WMoCo2 (Pmm2)

WMoCo2 was modelled from WMoIr2 (Pmm2; itself made from MoIr by substitution) by replacing Ir by Co.

We optimised the atoms and lattice with plane-wave r2SCAN in VASP, keeping the symmetry. For comparison we relaxed it with PBEsol (Quantum ESPRESSO), the machine-learned potential MACE-MPA-0 and optB86b-vdW (VASP).

Computing times, on virtual CPUs of a shared Intel Xeon server
Method | k-points | One run
r2SCAN (VASP) | 13×8×8 | not given
r2SCAN (GPAW) | 13×8×8 | 3 min on 8 CPUs
PBEsol (Quantum ESPRESSO) | 13×8×8 | not given
optB86b-vdW (VASP) | 13×8×8 | not given
r2SCAN+rVV10 (VASP) | 13×8×8 | not given
MACE-MPA-0 | n/a | under 1 s on 1 CPU
One run is the wall time to compute the 4-atom cell from scratch, at fixed geometry with those k-points, plus any analysis of its bands, orbitals and charges, which differs between methods.

The properties listed below are for a state with no moment on Co. The Fermi velocity is from interpolated bands, which at times puts it 10 to 20% too low. The density of states is a broadened average over interpolated bands, and can be 20% or more from the value at the Fermi level itself.

The crystal is orthorhombic (Pmm2). Its primitive cell in extended XYZ format, in Å:
4
Lattice="2.6325 0 0 0 0 -4.2504 0 4.5638 0" pbc="T T T"
Mo 0 0.851 0
W 0 3.719 -2.125
Co 1.316 3.057 0
Co 1.316 1.5 -2.125

Formation energy (eV/atom): r2SCAN gives 0.189, PBEsol gives 0.024, MACE-MPA-0 gives 0.045, optB86b-vdW gives 0.005
Volume per atom (Å³): r2SCAN gives 12.77, PBEsol gives 12.55, MACE-MPA-0 gives 12.92, optB86b-vdW gives 12.80
Density of states at E_F (states/eV per atom): r2SCAN gives 0.84, PBEsol gives 0.86, optB86b-vdW gives 0.90
Mean Fermi velocity (10⁵ m/s): r2SCAN gives 4.0, PBEsol gives 3.9, optB86b-vdW gives 3.8

It has no band gap in r2SCAN, and the states at the Fermi level are mainly Co d and Mo d.

At 0 K, MACE-MPA-0 finds almost no stiffness against one strain. In r2SCAN it is unstable against its elements.